Relaxed structures: Th2Fe17H3

In Th2Fe17H3, one Th atom in 4 was replaced by Hf or Ta. All runs used one cell of 44 atoms, in which the atoms and the lattice relaxed.

Th2Fe17H3 (R-3m), spin-polarized, relaxed in PBEsol:
{"group": "R-3m", "cell": {"a": 8.434, "c": 12.079}, "sites": [["Fe", "6c", 0, 0, 0.096], ["Fe", "9d", 0, 0.5, 0.5], ["Fe", "18f", 0, 0.2831, 0], ["Fe", "18h", 0.0046, 0.5023, 0.8421], ["H", "9e", 0, 0.5, 0], ["Th", "6c", 0, 0, 0.3429]]}

Hf substituting for Th in Th2Fe17H3 (R-3m), 1 in 4, spin-polarized, relaxed in PBEsol:
{"group": "R3m", "cell": {"a": 8.31, "c": 24.002}, "sites": [["Fe", "3a", 0, 0, 0.0477], ["Fe", "3a", 0, 0, 0.4522], ["Fe", "3a", 0, 0, 0.5484], ["Fe", "3a", 0, 0, 0.949], ["Fe", "9b", 0.0009, 0.5004, 0.4223], ["Fe", "9b", 0.0121, 0.506, 0.5775], ["Fe", "9b", 0.1668, 0.3337, 0.0837], ["Fe", "9b", 0.1676, 0.3351, 0.4136], ["Fe", "9b", 0.1689, 0.3378, 0.5825], ["Fe", "9b", 0.1711, 0.3422, 0.2542], ["Fe", "18c", 0, 0.282, 0.9997], ["Fe", "18c", 0.0037, 0.2873, 0.5002], ["H", "9b", 0.0002, 0.5001, 0.0007], ["H", "9b", 0.0152, 0.5076, 0.4995], ["Hf", "3a", 0, 0, 0.8294], ["Th", "3a", 0, 0, 0.1723], ["Th", "3a", 0, 0, 0.3274], ["Th", "3a", 0, 0, 0.6724]]}

Ta substituting for Th in Th2Fe17H3 (R-3m), 1 in 4, spin-polarized, relaxed in PBEsol (doubtful):
{"group": "R3m", "cell": {"a": 8.28, "c": 23.826}, "sites": [["Fe", "3a", 0, 0, 0.0474], ["Fe", "3a", 0, 0, 0.4526], ["Fe", "3a", 0, 0, 0.5497], ["Fe", "3a", 0, 0, 0.9485], ["Fe", "9b", 0.0014, 0.5007, 0.7501], ["Fe", "9b", 0.0051, 0.5026, 0.4241], ["Fe", "9b", 0.0198, 0.5099, 0.5749], ["Fe", "9b", 0.1682, 0.3364, 0.4138], ["Fe", "9b", 0.1707, 0.3414, 0.2553], ["Fe", "9b", 0.1734, 0.3468, 0.5815], ["Fe", "18c", 0.0041, 0.2867, 0.5005], ["Fe", "18c", 0.0524, 0.3857, 0.6656], ["H", "9b", 0.0002, 0.5001, 0.0014], ["H", "9b", 0.0192, 0.5096, 0.4996], ["Ta", "3a", 0, 0, 0.8319], ["Th", "3a", 0, 0, 0.1723], ["Th", "3a", 0, 0, 0.3266], ["Th", "3a", 0, 0, 0.6723]]}
